Relaxed structures: Pb4SSe2Te

In Pb4SSe2Te, every Pb atom was replaced by Ge or Hg. Each began in the structure of Pb4SSe2Te, and the atoms and the lattice relaxed within its symmetry.

Pb4SSe2Te (P4/mmm), relaxed in revTPSS (VASP):
{"group": "P4/mmm", "cell": {"a": 4.389, "c": 12.342}, "sites": [["Pb", "1c", 0.5, 0.5, 0], ["Pb", "1d", 0.5, 0.5, 0.5], ["Pb", "2g", 0, 0, 0.2622], ["S", "1b", 0, 0, 0.5], ["Se", "2h", 0.5, 0.5, 0.2528], ["Te", "1a", 0, 0, 0]]}

Pb4SSe2Te (P4/mmm), relaxed in BLYP (SIESTA):
{"group": "P4/mmm", "cell": {"a": 4.563, "c": 12.831}, "sites": [["Pb", "1c", 0.5, 0.5, 0], ["Pb", "1d", 0.5, 0.5, 0.5], ["Pb", "2g", 0, 0, 0.2628], ["S", "1b", 0, 0, 0.5], ["Se", "2h", 0.5, 0.5, 0.2542], ["Te", "1a", 0, 0, 0]]}

Ge4SSe2Te (P4/mmm), unstable to distortion according to a learned potential, relaxed in revTPSS (VASP):
{"group": "P4/mmm", "cell": {"a": 4.008, "c": 11.243}, "sites": [["Ge", "1c", 0.5, 0.5, 0], ["Ge", "1d", 0.5, 0.5, 0.5], ["Ge", "2g", 0, 0, 0.2637], ["S", "1b", 0, 0, 0.5], ["Se", "2h", 0.5, 0.5, 0.2529], ["Te", "1a", 0, 0, 0]]}

Ge4SSe2Te (P4/mmm), unstable to distortion according to a learned potential, relaxed in BLYP (SIESTA):
{"group": "P4/mmm", "cell": {"a": 4.198, "c": 11.783}, "sites": [["Ge", "1c", 0.5, 0.5, 0], ["Ge", "1d", 0.5, 0.5, 0.5], ["Ge", "2g", 0, 0, 0.2646], ["S", "1b", 0, 0, 0.5], ["Se", "2h", 0.5, 0.5, 0.2552], ["Te", "1a", 0, 0, 0]]}

Hg4SSe2Te (P4/mmm), unstable to distortion according to a learned potential, relaxed in PBEsol (VASP):
{"group": "P4/mmm", "cell": {"a": 4.069, "c": 11.389}, "sites": [["Hg", "1c", 0.5, 0.5, 0], ["Hg", "1d", 0.5, 0.5, 0.5], ["Hg", "2g", 0, 0, 0.2657], ["S", "1b", 0, 0, 0.5], ["Se", "2h", 0.5, 0.5, 0.2645], ["Te", "1a", 0, 0, 0]]}

Hg4SSe2Te (P4/mmm), unstable to distortion according to a learned potential, relaxed in revTPSS (VASP):
{"group": "P4/mmm", "cell": {"a": 4.101, "c": 11.489}, "sites": [["Hg", "1c", 0.5, 0.5, 0], ["Hg", "1d", 0.5, 0.5, 0.5], ["Hg", "2g", 0, 0, 0.2661], ["S", "1b", 0, 0, 0.5], ["Se", "2h", 0.5, 0.5, 0.2647], ["Te", "1a", 0, 0, 0]]}

Hg4SSe2Te (P4/mmm), unstable to distortion according to a learned potential, relaxed in BLYP (SIESTA):
{"group": "P4/mmm", "cell": {"a": 4.248, "c": 12.029}, "sites": [["Hg", "1c", 0.5, 0.5, 0], ["Hg", "1d", 0.5, 0.5, 0.5], ["Hg", "2g", 0, 0, 0.2691], ["S", "1b", 0, 0, 0.5], ["Se", "2h", 0.5, 0.5, 0.2679], ["Te", "1a", 0, 0, 0]]}

Hg4SSe2Te (P4/mmm), held on the lattice of Pb4SSe2Te, relaxed in r2SCAN (VASP):
{"group": "P4/mmm", "cell": {"a": 4.41, "c": 12.438}, "sites": [["Hg", "1c", 0.5, 0.5, 0], ["Hg", "1d", 0.5, 0.5, 0.5], ["Hg", "2g", 0, 0, 0.2874], ["S", "1b", 0, 0, 0.5], ["Se", "2h", 0.5, 0.5, 0.2901], ["Te", "1a", 0, 0, 0]]}

Hg4SSe2Te (P4/mmm), held on the lattice of Pb4SSe2Te, relaxed in PBEsol (VASP):
{"group": "P4/mmm", "cell": {"a": 4.35, "c": 12.283}, "sites": [["Hg", "1c", 0.5, 0.5, 0], ["Hg", "1d", 0.5, 0.5, 0.5], ["Hg", "2g", 0, 0, 0.2834], ["S", "1b", 0, 0, 0.5], ["Se", "2h", 0.5, 0.5, 0.2873], ["Te", "1a", 0, 0, 0]]}

Hg4SSe2Te (P4/mmm), held on the lattice of Pb4SSe2Te, relaxed in revTPSS (VASP):
{"group": "P4/mmm", "cell": {"a": 4.383, "c": 12.367}, "sites": [["Hg", "1c", 0.5, 0.5, 0], ["Hg", "1d", 0.5, 0.5, 0.5], ["Hg", "2g", 0, 0, 0.2845], ["S", "1b", 0, 0, 0.5], ["Se", "2h", 0.5, 0.5, 0.2874], ["Te", "1a", 0, 0, 0]]}

Hg4SSe2Te (P4/mmm), held on the lattice of Pb4SSe2Te, relaxed in BLYP (SIESTA):
{"group": "P4/mmm", "cell": {"a": 4.558, "c": 12.865}, "sites": [["Hg", "1c", 0.5, 0.5, 0], ["Hg", "1d", 0.5, 0.5, 0.5], ["Hg", "2g", 0, 0, 0.2879], ["S", "1b", 0, 0, 0.5], ["Se", "2h", 0.5, 0.5, 0.2905], ["Te", "1a", 0, 0, 0]]}
